Relaxed structures: Sr4Bi3

Shear strain was applied to Sr4Bi3 between [110] and [001]. The strain is the decrease of the right angle between them, in hundredths of a radian. Only the atoms relaxed in the strained cells.

Sr4Bi3 (I-43d), +1.2% shear strain between [110] and [001], relaxed in PBE (Quantum ESPRESSO):
{"group": "Cc", "cell": {"a": 10.207, "b": 14.434, "c": 8.789, "beta": 124.81}, "sites": [["Bi", "4a", 0.25, 0.125, 0.7498], ["Bi", "4a", 0.3126, 0.4374, 0.6251], ["Bi", "4a", 0.4375, 0.1877, 0.3751], ["Sr", "4a", 0.0732, 0.0721, 0], ["Sr", "4a", 0.1051, 0.2504, 0.3551], ["Sr", "4a", 0.3217, 0.3228, 0], ["Sr", "4a", 0.5, 0.0004, 0.1448]]}

Sr4Bi3 (I-43d), +2.4% shear strain between [110] and [001], relaxed in PBE (Quantum ESPRESSO):
{"group": "Cc", "cell": {"a": 10.207, "b": 14.434, "c": 8.739, "beta": 124.35}, "sites": [["Bi", "4a", 0.2501, 0.1251, 0.7498], ["Bi", "4a", 0.3126, 0.4374, 0.6251], ["Bi", "4a", 0.4375, 0.1878, 0.3752], ["Sr", "4a", 0.0739, 0.0717, 0], ["Sr", "4a", 0.1052, 0.2508, 0.3553], ["Sr", "4a", 0.3209, 0.3232, 0.9999], ["Sr", "4a", 0.4999, 0.0007, 0.1448]]}

Sr4Bi3 (I-43d), +3.6% shear strain between [110] and [001], relaxed in PBE (Quantum ESPRESSO):
{"group": "Cc", "cell": {"a": 10.208, "b": 14.434, "c": 8.689, "beta": 123.88}, "sites": [["Bi", "4a", 0.2503, 0.1251, 0.7496], ["Bi", "4a", 0.3126, 0.4375, 0.625], ["Bi", "4a", 0.4376, 0.188, 0.3753], ["Sr", "4a", 0.0745, 0.0713, 0], ["Sr", "4a", 0.1053, 0.2511, 0.3555], ["Sr", "4a", 0.32, 0.3235, 0.9999], ["Sr", "4a", 0.4997, 0.0011, 0.1446]]}
